K2InF5 (P4/mmm)

K2InF5 was built from K2AlF5 (Cmmm) by replacing Al by In.

Method
Our DFT code relaxed the cell in r2SCAN, with our DFT code's soft PAW datasets, plane waves to 500 eV, Gaussian smearing of 0.02 eV. A copy was also relaxed with the hybrid HSE06 (our DFT code) and PBEsol (our DFT code).

Computing times, on virtual CPUs of a shared AMD EPYC server
Method | k-points | One run
r2SCAN (our DFT code) | 5×5×7 | 26 s on 1 CPU
PBEsol (our DFT code) | 5×5×7 | 18 s on 1 CPU
r2SCAN+D3(BJ)-ATM (our DFT code) | 5×5×7 | 14 s on 1 CPU
r2SCANh (our DFT code) | 3×3×4 | 38 s on 1 CPU
HSE06 (our DFT code) | 3×3×4 | 31 s on 1 CPU
One run is the wall time to compute the 8-atom cell from scratch, at fixed geometry with those k-points, plus any analysis of its bands, orbitals and charges, which differs between methods. Semilocal runs correct the energies, forces and stresses of r2SCANh (our DFT code) and HSE06 (our DFT code) for a coarse k-mesh, and a single run's time leaves them out.

A machine-learned potential finds that this structure, once disturbed, distorts and gains at least 46 meV per atom. The HSE06 k-mesh is coarse, which can put its gap about 0.05 eV off.

Structure
data_K2InF5
_symmetry_space_group_name_H-M 'P4/mmm'
_symmetry_Int_Tables_number 123
_cell_length_a 6.122
_cell_length_b 6.122
_cell_length_c 4.143
_cell_angle_alpha 90
_cell_angle_beta 90
_cell_angle_gamma 90
loop_
_atom_site_label
_atom_site_fract_x
_atom_site_fract_y
_atom_site_fract_z
F1 0.5 0.5 0
F2 0.2637 0.2637 0.5
In1 0.5 0.5 0.5
K1 0 0.5 0

Stability
At 0 K, r2SCAN finds it unstable, with imaginary vibration at the zone centre (down to 66i cm⁻¹).

Properties
Band gap (eV): r2SCAN gives 5.57, HSE06 gives 6.77, PBEsol gives 4.75
Formation energy (eV/atom): r2SCAN gives −2.894, HSE06 gives −2.755, PBEsol gives −2.639
Volume per atom (Å³): r2SCAN gives 19.41, HSE06 gives 20.32, PBEsol gives 19.67
Harmonic-mean electron mass (m_e): r2SCAN gives 0.641, HSE06 gives 0.618, PBEsol gives 0.652
Mean electronic permittivity: r2SCAN gives 1.87, PBEsol gives 1.95
Highest TO phonon at Γ (cm⁻¹): r2SCAN gives 580, HSE06 gives 557, PBEsol gives 557

In r2SCAN the gap is nearly direct; the valence edge is mainly F p; the conduction edge is mainly K s and In s. LDA in the program Quantum ESPRESSO disagrees on the volume per atom, giving 17.62 Å³.